AuSiP2 (P-4m2)

AuSiP2 was derived from NiSiP2 (P-4m2) by replacing Ni by Au.

r2SCAN: meta-GGA DFT (our DFT code), gave the structure
PBEsol: plane-wave DFT (our DFT code), relaxed for itself

Computing times, on virtual CPUs of a shared AMD EPYC server
Method | k-points | One run
r2SCAN (our DFT code) | 10×10×6 | 30 s on 1 CPU
PBEsol (our DFT code) | 10×10×6 | 23 s on 1 CPU
r2SCAN-L (VASP) | 10×10×6 | not given
revTPSS (VASP) | 10×10×6 | not given
HSE06 (our DFT code) | 8×8×5 | 48 s on 2 CPUs
HISS (our DFT code) | 8×8×5 | 50 s on 2 CPUs
RPA@r2SCAN (VASP) | n/a | not given
One run is the wall time to compute the 4-atom cell from scratch, at fixed geometry with those k-points, plus any analysis of its bands, orbitals and charges, which differs between methods. The RPA's time for a cell covers about twenty starts of its program, on the primitive cell and several k-meshes, which count as one run.

The formation energy's elemental references include orthorhombic P. The plasma energy is the unscreened one, from the bands' slopes on the Fermi surface, which was sampled on a fine grid of its own, and not on the k-mesh. It is not the plasmon's energy, which is shifted by transitions between bands. Among metals that have been measured, Drude fits to optical data mostly come within 10% of such values for simple and noble metals. They are up to about 40% lower for transition metals and their compounds, and lower still for strongly correlated ones. The mean over directions is a root mean square. Spin-orbit coupling can matter with Au: in tests on metals with 5d elements, it lowered the plasma energy by 5% typically and 17% at most. The resistivity is only the part that phonons cause in a perfect, ordered crystal, by the Boltzmann equation with harmonic phonons and no thermal expansion. In tests, half of 74 compounds measured 1.1 to 2 times r2SCAN's value, or 1.2 to 2.1 times PBEsol's, in part from their defects. A quarter measured more, carbides often several times as much, and a few about a third less than was computed. Spin-orbit coupling is left out, and can matter with Au: in tests with Ta, W, Re, Ir and Pt, leaving it out put the resistivity 4 to 36% low. The mean over directions is the inverse of the mean conductivity, and is near a polycrystal's value.

data_AuSiP2
_symmetry_space_group_name_H-M 'P-4m2'
_symmetry_Int_Tables_number 115
_cell_length_a 3.627
_cell_length_b 3.627
_cell_length_c 5.916
_cell_angle_alpha 90
_cell_angle_beta 90
_cell_angle_gamma 90
loop_
_atom_site_label
_atom_site_fract_x
_atom_site_fract_y
_atom_site_fract_z
Si1 0.5 0.5 0.5
P1 0 0.5 0.269
Au1 0 0 0

Property | Method and value
Formation energy (eV/atom) | r2SCAN gives −0.117, PBEsol gives −0.112
Volume per atom (Å³) | r2SCAN gives 19.45, PBEsol gives 19.21
Resistivity from phonons at 300 K (mean over directions), in μΩ cm | r2SCAN gives 49.2, PBEsol gives 54.9
Drude plasma energy (mean over directions), in eV | r2SCAN gives 3.47, PBEsol gives 3.48

It has no band gap in r2SCAN, and the states at the Fermi level are mainly P p. It has none in HSE06 or HISS either.

At 0 K, r2SCAN finds no imaginary vibration in a supercell of 128 atoms. The RPA's numerical error is about 5 meV per atom in a crystal with a clear gap and 15 in one without, or at times three times that, so it doesn't resolve smaller differences. In RPA@r2SCAN (VASP), at the r2SCAN geometry, this crystal's formation energy from the elements is −0.017 eV/atom.